Relaxed structures: Pd12In3Sn

One point defect at a time was put into Pd12In3Sn: Pd vacancy (site 5 of 5); In vacancy (site 1 of 2). The perfect cell has 32 atoms. Its lattice was held, and the atoms relaxed.

A neutral Pd vacancy (site 5 of 5) in Pd12In3Sn (P4/mmm), 32-atom cell, relaxed in r2SCAN:
31
Lattice="-3.9969 3.9969 0 -3.9969 -3.9969 0 3.9969 0 16.0222" pbc="T T T"
Pd -3.997 0.008 0.017
In -5.991 1.998 0.015
In -2.003 1.998 0.015
Pd -3.997 3.989 0.017
Pd -3.997 -1.998 2.026
Pd -5.995 0 2.04
Pd -1.998 0 2.04
Pd -3.997 1.998 2.039
In -2.022 -1.998 4.041
In -1.975 1.998 4.041
Pd -3.997 -0.029 4.058
Pd 0 0.029 4.058
Pd -5.995 0 6.017
Pd -1.998 0 6.017
Pd -3.997 1.998 6.047
Sn -1.977 -1.998 7.981
Pd -3.997 -0.132 7.955
Pd 0 0.132 7.955
Sn -2.02 1.998 7.981
Pd 0 -1.998 9.915
Pd -1.998 0 9.954
Pd 1.998 0 9.954
Pd 0 1.998 10.028
In -1.998 -1.998 12.017
Pd -3.997 0.03 11.982
Pd 0 -0.03 11.982
In -1.999 1.998 12.017
Pd 0 -1.998 14.039
Pd -1.998 0 14.018
Pd 1.998 0 14.018
Pd 0 1.998 14.002

A neutral Pd vacancy (site 5 of 5) in Pd12In3Sn (P4/mmm), 32-atom cell, relaxed in PBEsol:
31
Lattice="-3.969 3.969 0 -3.969 -3.969 0 3.969 0 15.9019" pbc="T T T"
In -1.98 -1.984 0.015
Pd -3.969 0.006 0.016
In -1.989 1.984 0.015
Pd -3.969 3.963 0.016
Pd -3.969 -1.984 2.01
Pd -5.953 0 2.023
Pd -1.985 0 2.023
Pd -3.969 1.984 2.018
In -2.018 -1.984 4.014
Pd -3.969 -0.016 4.02
Pd 0 0.016 4.02
In -1.951 1.984 4.014
Pd -5.953 0 5.971
Pd -1.985 0 5.971
Pd -3.969 1.984 5.992
Sn -1.976 -1.984 7.915
Pd -3.969 -0.096 7.904
Pd 0 0.096 7.904
Sn -1.993 1.984 7.915
Pd 0 -1.984 9.861
Pd -1.985 0 9.885
Pd 1.984 0 9.885
Pd 0 1.984 9.938
In -1.983 -1.984 11.925
Pd -3.969 0.02 11.897
Pd 0 -0.02 11.897
In -1.986 1.984 11.925
Pd 0 -1.984 13.931
Pd -1.984 0 13.915
Pd 1.984 0 13.915
Pd 0 1.984 13.902

A neutral In vacancy (site 1 of 2) in Pd12In3Sn (P4/mmm), 32-atom cell, relaxed in r2SCAN:
{"group": "I4/mmm", "cell": {"a": 5.652, "c": 32.044}, "sites": [["In", "2b", 0, 0, 0.5], ["In", "4e", 0, 0, 0.1231], ["In", "4e", 0, 0, 0.3778], ["Pd", "4c", 0, 0.5, 0], ["Pd", "4d", 0, 0.5, 0.25], ["Pd", "8g", 0, 0.5, 0.1237], ["Pd", "16m", 0.2479, 0.2479, 0.0603], ["Pd", "16m", 0.2498, 0.2498, 0.313], ["Sn", "4e", 0, 0, 0.2499]]}

A neutral In vacancy (site 1 of 2) in Pd12In3Sn (P4/mmm), 32-atom cell, relaxed in PBEsol:
{"group": "I4/mmm", "cell": {"a": 5.613, "c": 31.804}, "sites": [["In", "2b", 0, 0, 0.5], ["In", "4e", 0, 0, 0.1231], ["In", "4e", 0, 0, 0.3778], ["Pd", "4c", 0, 0.5, 0], ["Pd", "4d", 0, 0.5, 0.25], ["Pd", "8g", 0, 0.5, 0.1235], ["Pd", "16m", 0.2476, 0.2476, 0.0601], ["Pd", "16m", 0.2498, 0.2498, 0.3131], ["Sn", "4e", 0, 0, 0.25]]}
